Relaxed structures: Cd2Hg2SSe3

One point defect at a time was put into Cd2Hg2SSe3: Se-on-S antisite; Se vacancy (next to 1 Cd and 3 Hg). The perfect cell has 32 atoms. Its lattice was held, and the atoms relaxed.

A neutral Se-on-S antisite in Cd2Hg2SSe3 (R3m), 32-atom cell, relaxed in r2SCAN (VASP):
{"group": "R3m", "cell": {"a": 8.631, "c": 42.247}, "sites": [["Cd", "3a", 0, 0, 0.2493], ["Cd", "3a", 0, 0, 0.5027], ["Cd", "9b", 0.0093, 0.5046, 0.5023], ["Cd", "9b", 0.1667, 0.3334, 0.5809], ["Hg", "3a", 0, 0, 0.7491], ["Hg", "3a", 0, 0, 0.9986], ["Hg", "9b", 0.0009, 0.5005, 0.7513], ["Hg", "9b", 0.0024, 0.5012, 0.999], ["S", "9b", 0.0009, 0.5004, 0.1871], ["Se", "3a", 0, 0, 0.1868], ["Se", "3a", 0, 0, 0.4398], ["Se", "3a", 0, 0, 0.6867], ["Se", "3a", 0, 0, 0.9354], ["Se", "9b", 0.0007, 0.5004, 0.688], ["Se", "9b", 0.003, 0.5015, 0.4394], ["Se", "9b", 0.1675, 0.335, 0.2691]]}

A neutral Se-on-S antisite in Cd2Hg2SSe3 (R3m), 32-atom cell, relaxed in PBEsol (VASP):
{"group": "R3m", "cell": {"a": 8.564, "c": 41.91}, "sites": [["Cd", "3a", 0, 0, 0.2493], ["Cd", "3a", 0, 0, 0.5028], ["Cd", "9b", 0.0095, 0.5047, 0.5023], ["Cd", "9b", 0.1668, 0.3337, 0.5808], ["Hg", "3a", 0, 0, 0.7497], ["Hg", "3a", 0, 0, 0.9988], ["Hg", "9b", 0.0005, 0.5002, 0.7512], ["Hg", "9b", 0.0013, 0.5006, 0.999], ["S", "9b", 0.001, 0.5005, 0.187], ["Se", "3a", 0, 0, 0.1867], ["Se", "3a", 0, 0, 0.4398], ["Se", "3a", 0, 0, 0.6871], ["Se", "3a", 0, 0, 0.9355], ["Se", "9b", 0.0003, 0.5002, 0.688], ["Se", "9b", 0.0022, 0.5011, 0.4394], ["Se", "9b", 0.1676, 0.3352, 0.2691]]}

A neutral Se vacancy (next to 1 Cd and 3 Hg) in Cd2Hg2SSe3 (R3m), 32-atom cell, relaxed in r2SCAN (VASP):
{"group": "R3m", "cell": {"a": 8.631, "c": 42.247}, "sites": [["Cd", "3a", 0, 0, 0.2475], ["Cd", "3a", 0, 0, 0.5134], ["Cd", "9b", 0.1707, 0.3415, 0.832], ["Cd", "9b", 0.1747, 0.3494, 0.5803], ["Hg", "3a", 0, 0, 0.0127], ["Hg", "3a", 0, 0, 0.7602], ["Hg", "9b", 0.1753, 0.3505, 0.3297], ["Hg", "9b", 0.2101, 0.4203, 0.0852], ["S", "3a", 0, 0, 0.1865], ["S", "9b", 0.1688, 0.3376, 0.5186], ["Se", "3a", 0, 0, 0.6904], ["Se", "3a", 0, 0, 0.9403], ["Se", "9b", 0.1686, 0.3373, 0.2666], ["Se", "9b", 0.1745, 0.349, 0.0213], ["Se", "9b", 0.1745, 0.349, 0.7694]]}

A neutral Se vacancy (next to 1 Cd and 3 Hg) in Cd2Hg2SSe3 (R3m), 32-atom cell, relaxed in PBEsol (VASP):
{"group": "R3m", "cell": {"a": 8.564, "c": 41.91}, "sites": [["Cd", "3a", 0, 0, 0.0132], ["Cd", "3a", 0, 0, 0.7472], ["Cd", "9b", 0.1703, 0.3406, 0.332], ["Cd", "9b", 0.1731, 0.3462, 0.0803], ["Hg", "3a", 0, 0, 0.2582], ["Hg", "3a", 0, 0, 0.5091], ["Hg", "9b", 0.173, 0.3461, 0.8304], ["Hg", "9b", 0.2089, 0.4178, 0.5856], ["S", "3a", 0, 0, 0.6863], ["S", "9b", 0.169, 0.338, 0.0188], ["Se", "3a", 0, 0, 0.1901], ["Se", "3a", 0, 0, 0.44], ["Se", "9b", 0.1682, 0.3364, 0.7671], ["Se", "9b", 0.1736, 0.3472, 0.5217], ["Se", "9b", 0.1746, 0.3491, 0.2693]]}
